Crystal record: RhAu4 (I4/m)

The starting structure is a calculated one from the Alexandria database (agm003193319).

Structure relaxed by r2SCAN in our DFT code. Also run on that structure: the hybrid HSE06 (our DFT code). Relaxed separately: PBEsol (our DFT code) and the machine-learned potential PET-OMat-S.

Computing times, on virtual CPUs of a shared Intel Xeon server
Method | k-points | One run
r2SCAN (our DFT code) | 10×10×10 | 96 s on 2 CPUs
r2SCAN (GPAW) | 10×10×10 | not given
PBEsol (our DFT code) | 10×10×10 | 2.9 min on 1 CPU
r2SCAN+SOC (our DFT code) | 10×10×10 | 2.8 min on 2 CPUs
HSE06 (our DFT code) | 10×10×10 | 94 s on 12 CPUs
HSEsol (our DFT code) | 10×10×10 | 95 s on 12 CPUs
PET-OMat-S | n/a | under 1 s on 1 CPU
One run is the wall time to compute the 5-atom cell from scratch, at fixed geometry with those k-points, plus any analysis of its bands, orbitals and charges, which differs between methods.

HSE06 tends to make a metal's bands too wide and its moments too large, so a GGA is often nearer to measurement. The density of states is a broadened average over interpolated bands, and can be 20% or more from the value at the Fermi level itself.

The crystal is tetragonal (I4/m). Its primitive cell in extended XYZ format, in Å:
5
Lattice="-3.2015 3.2015 2.0408 3.2015 -3.2015 2.0408 3.2015 3.2015 -2.0408" pbc="T T T"
Rh 0 0 0
Au 2.547 1.297 0
Au 0.654 1.904 2.041
Au 1.297 3.856 0
Au 1.904 -0.654 2.041

Formation energy (eV/atom): r2SCAN gives 0.094, PBEsol gives 0.100, PET-OMat-S gives 0.080
Volume per atom (Å³): r2SCAN gives 16.73, PBEsol gives 16.28, PET-OMat-S gives 17.10
Bulk modulus (GPa): PBEsol gives 193, PET-OMat-S gives 153
Density of states at E_F (states/eV per atom): r2SCAN gives 0.59, HSE06 gives 0.35, PBEsol gives 0.69
Shear modulus (GPa): PBEsol gives 43, PET-OMat-S gives 27
Debye temperature from elasticity (K): PBEsol gives 205, PET-OMat-S gives 164
Highest phonon at Γ (cm⁻¹): PBEsol gives 162, PET-OMat-S gives 148

It has no band gap in r2SCAN, and the states at the Fermi level are mainly Rh d and Au d. It has none in HSE06 or HSEsol either.

At 0 K, PBEsol finds no imaginary vibration at the zone centre. In r2SCAN it is unstable against its elements.